Computed properties of PbHgSSe (R3m)

This crystal was built from CdHgSSe (R3m; itself made from CdS by substitution) by replacing Cd by Pb.

Method
We optimised the atoms and lattice with plane-wave LDA in VASP, keeping the symmetry. We then ran SCAN (VASP) on the result. For comparison we relaxed it with the machine-learned potential PET-OMat-S.

Computing times, on virtual CPUs of a shared server
Method | k-points | One run
LDA (VASP) | 11×11×11 | 3.4 min on 2 CPUs
SCAN (VASP) | 11×11×11 | 4.3 min on 8 CPUs
PET-OMat-S | n/a | under 1 s on 1 CPU
One run is the wall time to compute the 4-atom cell from scratch, at fixed geometry with those k-points, plus any analysis of its bands, orbitals and charges, which differs between methods.

A machine-learned potential finds that this structure, once disturbed, distorts and gains at least 65 meV per atom. Spin-orbit coupling is left out of the properties listed below, though the crystal holds Hg and Pb. The formation energy's elemental references include the S8 molecule. In LDA, the valence edge lies off the points of symmetry and was only roughly located, which at times puts the hole mass 10% or more off.

Structure
The crystal is trigonal (R3m). Its primitive cell in extended XYZ format, in Å:
4
Lattice="4.1757 0 0 -2.0879 -3.6163 0 0 2.4109 -8.0084" pbc="T T T"
S 2.088 -1.205 -4.746
Se 0 -2.411 -1.332
Pb 2.088 -1.205 -7.864
Hg 2.088 1.205 -4.076

Hg has 3 S at 2.50 and 1 Se at 2.74 Å; Pb has 1 S at 3.12 and 3 Se at 2.83 Å.

Properties
Band gap (eV): LDA gives 0.40, SCAN gives 0.60
Formation energy (eV/atom): LDA gives −0.213, PET-OMat-S gives −0.238
Volume per atom (Å³): LDA gives 30.23, PET-OMat-S gives 33.14
Harmonic-mean electron mass (m_e): LDA gives 0.219
Harmonic-mean hole mass (m_e): LDA gives 0.49

In LDA the gap is indirect; the valence edge is mainly Se p and S p; the conduction edge is mainly Hg s and Se p. Local-orbital PW91 in the program SIESTA disagrees on the formation energy, giving −0.414 eV/atom.

Stability
At 0 K, PET-OMat-S finds it unstable against strain.